Relaxed structures: RhO2

Hydrostatic pressure was applied to RhO2. The atoms and the lattice relaxed at each pressure.

RhO2 (P42/mnm), at 1.5 GPa, relaxed in PBEsol (our DFT code):
{"group": "P4_2/mnm", "cell": {"a": 4.456, "c": 3.075}, "sites": [["O", "4f", 0.193, 0.807, 0.5], ["Rh", "2a", 0, 0, 0]]}

RhO2 (P42/mnm), at 1.5 GPa, relaxed in PBE (VASP):
{"group": "P4_2/mnm", "cell": {"a": 4.514, "c": 3.105}, "sites": [["O", "4f", 0.1932, 0.8068, 0.5], ["Rh", "2a", 0, 0, 0]]}

RhO2 (P42/mnm), at 1.5 GPa, relaxed in r2SCAN (our DFT code):
{"group": "P4_2/mnm", "cell": {"a": 4.476, "c": 3.084}, "sites": [["O", "4f", 0.1933, 0.8067, 0.5], ["Rh", "2a", 0, 0, 0]]}

RhO2 (P42/mnm), at 3 GPa, relaxed in PBEsol (our DFT code):
{"group": "P4_2/mnm", "cell": {"a": 4.446, "c": 3.072}, "sites": [["O", "4f", 0.193, 0.807, 0.5], ["Rh", "2a", 0, 0, 0]]}

RhO2 (P42/mnm), at 3 GPa, relaxed in PBE (VASP):
{"group": "P4_2/mnm", "cell": {"a": 4.503, "c": 3.101}, "sites": [["O", "4f", 0.1932, 0.8068, 0.5], ["Rh", "2a", 0, 0, 0]]}

RhO2 (P42/mnm), at 3 GPa, relaxed in r2SCAN (our DFT code):
{"group": "P4_2/mnm", "cell": {"a": 4.466, "c": 3.081}, "sites": [["O", "4f", 0.1933, 0.8067, 0.5], ["Rh", "2a", 0, 0, 0]]}

RhO2 (P42/mnm), at 6 GPa, relaxed in PBEsol (our DFT code):
{"group": "P4_2/mnm", "cell": {"a": 4.427, "c": 3.066}, "sites": [["O", "4f", 0.1929, 0.8071, 0.5], ["Rh", "2a", 0, 0, 0]]}

RhO2 (P42/mnm), at 6 GPa, relaxed in PBE (VASP):
{"group": "P4_2/mnm", "cell": {"a": 4.481, "c": 3.094}, "sites": [["O", "4f", 0.1931, 0.8069, 0.5], ["Rh", "2a", 0, 0, 0]]}

RhO2 (P42/mnm), at 6 GPa, relaxed in r2SCAN (our DFT code):
{"group": "P4_2/mnm", "cell": {"a": 4.447, "c": 3.074}, "sites": [["O", "4f", 0.1932, 0.8068, 0.5], ["Rh", "2a", 0, 0, 0]]}
